Computed properties of Y3Ga4N7 (C2/m)

Y3Ga4N7 was derived from Y3Sc4N7 (C2/m; itself made from ScN by substitution) by replacing Sc by Ga.

Structure relaxed by r2SCAN in the program VASP. Also run on that structure: mBJ (VASP). Relaxed separately: PBEsol (VASP).

Computing times, on virtual CPUs of a shared server
Method | k-points | Work | Runs | Total CPU time
r2SCAN (VASP) | 8×8×4 | 5 cells of 14 atoms, relaxed | 44 | 7.6 h
PBEsol (VASP) | 8×8×4 | 5 cells of 14 atoms, relaxed | 44 | 3.8 h
mBJ (VASP) | 8×8×4 | 5 cells of 14 atoms, fixed geometry | 14 | 11 h
This crystal was computed as one of a series. A total includes any relaxation, mostly from another method's geometry, and further runs for band edges, spin states, other properties or references, whose cells and meshes can differ.

A machine-learned potential finds that this structure, once disturbed, distorts and gains at least 82 meV per atom.

The crystal is monoclinic (C2/m). Its primitive cell in extended XYZ format, in Å:
14
Lattice="0 -3.1697 0 -7.5731 1.5848 -0.0031 3.1867 0 -7.0394" pbc="T T T"
N -0.4 -1.585 -1.659
N -0.825 -1.585 -4.383
N -5.229 -1.585 -0.563
N 1.593 0 -3.52
N 0.842 0 -6.479
N -3.561 0 -2.66
N -3.986 0 -5.384
Ga 1.095 -1.585 -5.095
Ga -4.037 -1.585 -3.972
Ga -0.349 0 -3.071
Ga -5.482 0 -1.947
Y -2.779 -1.585 -1.214
Y 0 0 0
Y -1.607 0 -5.829

Y has 6 N at 2.28 to 2.53 Å.

Property | Method and value
Band gap (eV) | r2SCAN gives 2.00, mBJ gives 2.60, PBEsol gives 1.57
Formation energy (eV/atom) | r2SCAN gives −0.903, PBEsol gives −0.842
Volume per atom (Å³) | r2SCAN gives 12.07, PBEsol gives 11.86
Harmonic-mean hole mass (m_e) | r2SCAN gives 0.58, mBJ gives 0.66, PBEsol gives 0.57

In r2SCAN the gap is indirect; the valence edge is mainly N p; the conduction edge is mainly Ga s and N s.

At 0 K, the machine-learned potential PET-OMat-S finds it unstable against strain.